Relaxed structures: SnPtCo2O4

Biaxial strain was applied to SnPtCo2O4 in the (001) plane. Positive strain is tensile. Indices refer to the conventional cell of the ordered crystal (C2/m). The atoms and the rest of the lattice relaxed, so that the only stress is the imposed one.

SnPtCo2O4 (C2/m), -0.8% biaxial strain in the (001) plane, relaxed in PBEsol (VASP):
{"group": "C2/m", "cell": {"a": 12.364, "b": 2.876, "c": 4.86, "beta": 97.33}, "sites": [["Co", "4i", 0.2487, 0.5, 0.2478], ["O", "4i", 0.1698, 0, 0.0571], ["O", "4i", 0.1755, 0.5, 0.5631], ["Pt", "2a", 0, 0, 0], ["Sn", "2d", 0, 0.5, 0.5]]}

SnPtCo2O4 (C2/m), +0.8% biaxial strain in the (001) plane, relaxed in PBEsol (VASP):
{"group": "C2/m", "cell": {"a": 12.563, "b": 2.922, "c": 4.793, "beta": 97.95}, "sites": [["Co", "4i", 0.2489, 0.5, 0.2482], ["O", "4i", 0.1701, 0, 0.0578], ["O", "4i", 0.1756, 0.5, 0.563], ["Pt", "2a", 0, 0, 0], ["Sn", "2d", 0, 0.5, 0.5]]}

SnPtCo2O4 (C2/m), +1.6% biaxial strain in the (001) plane, relaxed in PBEsol (VASP):
{"group": "C2/m", "cell": {"a": 12.663, "b": 2.946, "c": 4.763, "beta": 98.24}, "sites": [["Co", "4i", 0.249, 0.5, 0.2483], ["O", "4i", 0.1702, 0, 0.0581], ["O", "4i", 0.1757, 0.5, 0.5629], ["Pt", "2a", 0, 0, 0], ["Sn", "2d", 0, 0.5, 0.5]]}

SnPtCo2O4 (C2/m), +1.6% biaxial strain in the (001) plane, other dimensions held, relaxed in PBEsol (VASP):
{"group": "C2/m", "cell": {"a": 12.663, "b": 2.946, "c": 4.827, "beta": 97.77}, "sites": [["Co", "4i", 0.2489, 0.5, 0.2483], ["O", "4i", 0.1706, 0, 0.0583], ["O", "4i", 0.1762, 0.5, 0.5634], ["Pt", "2a", 0, 0, 0], ["Sn", "2d", 0, 0.5, 0.5]]}
